Relaxed structures: CaRhP

In CaRhP, one P atom in 8 was replaced by C or S. All runs used one cell of 24 atoms, in which the atoms and the lattice relaxed.

CaRhP (P213), relaxed in HISS:
{"group": "P2_13", "cell": {"a": 6.148}, "sites": [["Ca", "4a", 0.1122, 0.1122, 0.1122], ["P", "4a", 0.1701, 0.3299, 0.6701], ["Rh", "4a", 0.0875, 0.5875, 0.9125]]}

CaRhP (P213), relaxed in HSE06:
{"group": "P2_13", "cell": {"a": 6.159}, "sites": [["Ca", "4a", 0.1118, 0.1118, 0.1118], ["P", "4a", 0.1709, 0.3291, 0.6709], ["Rh", "4a", 0.0872, 0.5872, 0.9128]]}

C substituting for P in CaRhP (P213), 1 in 8, relaxed in r2SCAN:
{"group": "R3", "cell": {"a": 8.587, "c": 21.261}, "sites": [["C", "3a", 0, 0, 0.3965], ["Ca", "3a", 0, 0, 0.0599], ["Ca", "3a", 0, 0, 0.5617], ["Ca", "9b", 0.0133, 0.2577, 0.3149], ["Ca", "9b", 0.0212, 0.2559, 0.816], ["P", "3a", 0, 0, 0.916], ["P", "9b", 0.043, 0.5942, 0.8589], ["P", "9b", 0.0489, 0.7658, 0.6993], ["Rh", "3a", 0, 0, 0.2027], ["Rh", "3a", 0, 0, 0.7085], ["Rh", "9b", 0.1025, 0.7128, 0.5998], ["Rh", "9b", 0.144, 0.7054, 0.0959]]}

C substituting for P in CaRhP (P213), 1 in 8, relaxed in PBEsol:
{"group": "R3", "cell": {"a": 8.528, "c": 21.104}, "sites": [["C", "3a", 0, 0, 0.3935], ["Ca", "3a", 0, 0, 0.0598], ["Ca", "3a", 0, 0, 0.562], ["Ca", "9b", 0.0143, 0.2581, 0.3149], ["Ca", "9b", 0.0214, 0.2561, 0.8162], ["P", "3a", 0, 0, 0.9157], ["P", "9b", 0.0425, 0.5936, 0.8588], ["P", "9b", 0.0494, 0.6172, 0.3666], ["Rh", "3a", 0, 0, 0.2028], ["Rh", "3a", 0, 0, 0.7087], ["Rh", "9b", 0.1024, 0.7133, 0.5999], ["Rh", "9b", 0.1458, 0.7047, 0.096]]}

C substituting for P in CaRhP (P213), 1 in 8, relaxed in HISS:
{"group": "R3", "cell": {"a": 8.564, "c": 21.172}, "sites": [["C", "3a", 0, 0, 0.3963], ["Ca", "3a", 0, 0, 0.0601], ["Ca", "3a", 0, 0, 0.5628], ["Ca", "9b", 0.012, 0.2574, 0.3144], ["Ca", "9b", 0.0182, 0.2543, 0.8161], ["P", "3a", 0, 0, 0.9175], ["P", "9b", 0.0443, 0.7638, 0.6992], ["P", "9b", 0.0453, 0.5985, 0.8586], ["Rh", "3a", 0, 0, 0.2017], ["Rh", "3a", 0, 0, 0.7088], ["Rh", "9b", 0.1026, 0.7121, 0.6003], ["Rh", "9b", 0.146, 0.7042, 0.0957]]}

C substituting for P in CaRhP (P213), 1 in 8, relaxed in HSE06:
{"group": "R3", "cell": {"a": 8.579, "c": 21.213}, "sites": [["C", "3a", 0, 0, 0.397], ["Ca", "3a", 0, 0, 0.06], ["Ca", "3a", 0, 0, 0.5622], ["Ca", "9b", 0.0123, 0.2576, 0.3146], ["Ca", "9b", 0.0192, 0.2548, 0.816], ["P", "3a", 0, 0, 0.9171], ["P", "9b", 0.0447, 0.5973, 0.8587], ["P", "9b", 0.0455, 0.7643, 0.6992], ["Rh", "3a", 0, 0, 0.2021], ["Rh", "3a", 0, 0, 0.7085], ["Rh", "9b", 0.1025, 0.7123, 0.6], ["Rh", "9b", 0.145, 0.7046, 0.0959]]}

S substituting for P in CaRhP (P213), 1 in 8, relaxed in r2SCAN:
{"group": "R3", "cell": {"a": 8.738, "c": 21.223}, "sites": [["Ca", "3a", 0, 0, 0.449], ["Ca", "3a", 0, 0, 0.9445], ["Ca", "9b", 0.0943, 0.4051, 0.351], ["Ca", "9b", 0.098, 0.4061, 0.8507], ["P", "3a", 0, 0, 0.0864], ["P", "9b", 0.1171, 0.7317, 0.4712], ["P", "9b", 0.1175, 0.7325, 0.9708], ["Rh", "3a", 0, 0, 0.2923], ["Rh", "3a", 0, 0, 0.7911], ["Rh", "9b", 0.052, 0.775, 0.5693], ["Rh", "9b", 0.0522, 0.7752, 0.069], ["S", "3a", 0, 0, 0.591]]}

S substituting for P in CaRhP (P213), 1 in 8, relaxed in PBEsol:
{"group": "R3", "cell": {"a": 8.678, "c": 21.096}, "sites": [["Ca", "3a", 0, 0, 0.4491], ["Ca", "3a", 0, 0, 0.9448], ["Ca", "9b", 0.0947, 0.4046, 0.3509], ["Ca", "9b", 0.098, 0.4055, 0.8506], ["P", "3a", 0, 0, 0.0868], ["P", "9b", 0.1176, 0.733, 0.4711], ["P", "9b", 0.1178, 0.7337, 0.9705], ["Rh", "3a", 0, 0, 0.2919], ["Rh", "3a", 0, 0, 0.7909], ["Rh", "9b", 0.0523, 0.7765, 0.5695], ["Rh", "9b", 0.053, 0.7757, 0.0691], ["S", "3a", 0, 0, 0.5913]]}

S substituting for P in CaRhP (P213), 1 in 8, relaxed in HISS:
{"group": "R3", "cell": {"a": 8.718, "c": 21.128}, "sites": [["Ca", "3a", 0, 0, 0.4485], ["Ca", "3a", 0, 0, 0.9436], ["Ca", "9b", 0.0933, 0.4067, 0.3513], ["Ca", "9b", 0.0969, 0.4077, 0.8509], ["P", "3a", 0, 0, 0.0852], ["P", "9b", 0.115, 0.7273, 0.4716], ["P", "9b", 0.1158, 0.7286, 0.9711], ["Rh", "3a", 0, 0, 0.2929], ["Rh", "3a", 0, 0, 0.7918], ["Rh", "9b", 0.0502, 0.7738, 0.569], ["Rh", "9b", 0.0506, 0.7743, 0.0686], ["S", "3a", 0, 0, 0.5903]]}

S substituting for P in CaRhP (P213), 1 in 8, relaxed in HSE06:
{"group": "R3", "cell": {"a": 8.73, "c": 21.173}, "sites": [["Ca", "3a", 0, 0, 0.4484], ["Ca", "3a", 0, 0, 0.9438], ["Ca", "9b", 0.0934, 0.4062, 0.3512], ["Ca", "9b", 0.0969, 0.4073, 0.8509], ["P", "3a", 0, 0, 0.0855], ["P", "9b", 0.1156, 0.7285, 0.4715], ["P", "9b", 0.1162, 0.7297, 0.971], ["Rh", "3a", 0, 0, 0.2928], ["Rh", "3a", 0, 0, 0.7916], ["Rh", "9b", 0.0506, 0.7744, 0.5691], ["Rh", "9b", 0.051, 0.7746, 0.0688], ["S", "3a", 0, 0, 0.5903]]}
